Tetragonal Y2AuCu from first principles

The starting structure is a calculated one from the Alexandria database (agm003191354).

The DFT code relaxed the cell in r2SCAN, with the DFT code's soft PAW datasets, plane waves to 500 eV, Gaussian smearing of 0.1 eV. A copy was also relaxed with the hybrid HSE06.

Computing times, on virtual CPUs of a shared AMD EPYC server
Method | k-points | One run
r2SCAN | 8×8×11 | 40 s on 1 CPU
r2SCAN+D3(BJ)-ATM | 8×8×11 | 23 s on 1 CPU
HSE06 | 7×7×9 | 36 s on 4 CPUs
One run is the wall time to compute the 4-atom cell from scratch, at fixed geometry with those k-points, plus any analysis of its bands, orbitals and charges, which differs between methods.

The plasma energy is the unscreened one, from the bands' slopes on the Fermi surface, which was sampled on a fine grid of its own, and not on the k-mesh. It is not the plasmon's energy, which is shifted by transitions between bands. Among metals that have been measured, Drude fits to optical data mostly come within 10% of such values for simple and noble metals. They are up to about 40% lower for transition metals and their compounds, and lower still for strongly correlated ones. The mean over directions is a root mean square. Spin-orbit coupling can matter with Au: in tests on metals with 5d elements, it lowered the plasma energy by 5% typically and 17% at most. The product ρλ of resistivity and mean free path follows from the Fermi surface alone, which was sampled on a fine grid of its own, and not on the k-mesh. It assumes one mean free path λ for all electrons, and gives neither ρ nor λ by itself. The smaller it is, the less resistivity a thin film's or wire's surfaces add. As a guide to real films it is rough: among metals that have been measured, fits to resistivity against thickness match it for some, and are larger for most, at times tenfold. The mean over directions is a harmonic one. Spin-orbit coupling can matter with Au: in tests on W and Pt, it raised ρλ by 10 to 25%. HSE06 tends to make a metal's bands too wide and its moments too large, so a GGA is often nearer to measurement.

Property | Method and value
Formation energy (eV/atom) | r2SCAN gives −0.589, HSE06 gives −0.586
Volume per atom (Å³) | r2SCAN gives 22.01, HSE06 gives 22.36
Drude plasma energy (mean over directions), in eV | r2SCAN gives 5.02
Resistivity times mean free path, ρλ (mean over directions), in 10⁻¹⁶ Ω m² | r2SCAN gives 12.6

It has no band gap in r2SCAN. It has none in HSE06 either.

At 0 K, PBEsol in a DFT program finds an imaginary vibration in a supercell of 144 atoms, which may only come from too few k-points, though HSE06 finds no imaginary vibration at the zone centre.

The crystal is tetragonal (P4/mmm). Its primitive cell in fractional coordinates:
a, b, c = 4.997, 4.997, 3.526 Å; α, β, γ = 90°, 90°, 90°
Cu 0 0 0
Y 0 0.5 0.5
Y 0.5 0 0.5
Au 0.5 0.5 0